Computed properties of Ti3V2Al (Cmmm)

This crystal was modelled from V5Al (Cmmm) by replacing 60% of the V by Ti in an ordered pattern.

Structure relaxed by r2SCAN in a DFT program. Relaxed separately: the hybrid HSE06, PBEsol and the machine-learned potential PET-MAD-S 1.6.

Computing times, on virtual CPUs of a shared AMD EPYC server
Method | k-points | One run
r2SCAN | 10×10×13 | 80 s on 1 CPU
PBEsol | 10×10×13 | 41 s on 1 CPU
r2SCAN+D3(BJ) | 10×10×13 | 47 s on 1 CPU
HSEsol | 8×8×11 | 37 s on 8 CPUs
HSE06 | 8×8×11 | 45 s on 8 CPUs
PET-MAD-S 1.6 | n/a | under 1 s on 1 CPU
One run is the wall time to compute the 6-atom cell from scratch, at fixed geometry with those k-points, plus any analysis of its bands, orbitals and charges, which differs between methods.

A machine-learned potential finds that this structure, once disturbed, distorts and gains at least 9 meV per atom. HSE06 tends to make a metal's bands too wide and its moments too large, so a GGA is often nearer to measurement. The density of states is a broadened average over interpolated bands, and can be 20% or more from the value at the Fermi level itself.

The crystal is orthorhombic (Cmmm). Its primitive cell in POSCAR format:
Ti3V2Al
1.0
2.2699 -6.3633 0
2.2699 6.3633 0
0 0 3.2104
Al Ti V
1 3 2
Direct
0.5 0.5 0.5
0 0 0
0.6784 0.3216 0
0.3216 0.6784 0
0.8413 0.1587 0.5
0.1587 0.8413 0.5

Property | r2SCAN | HSE06 | PBEsol | PET-MAD-S 1.6
Formation energy (eV/atom) | −0.088 | −0.082 | −0.078 | −0.088
Volume per atom (Å³) | 15.46 | 15.45 | 15.04 | 15.54
Bulk modulus (GPa) | 134 | n/a | 136 | 118
Density of states within 0.4 eV of E_F (states/eV per atom) | 1.47 | 0.89 | 1.54 | n/a
Shear modulus (GPa) | 37 | n/a | 36 | 39
Debye temperature from elasticity (K) | 369 | n/a | 364 | 381

It has no band gap in r2SCAN, and the states at the Fermi level are mainly V d and Ti d. It has none in HSEsol or HSE06 either.

At 0 K, PBEsol finds no imaginary vibration at the zone centre, though HSE06 finds it unstable, with imaginary vibration at the zone centre (down to 158i cm⁻¹).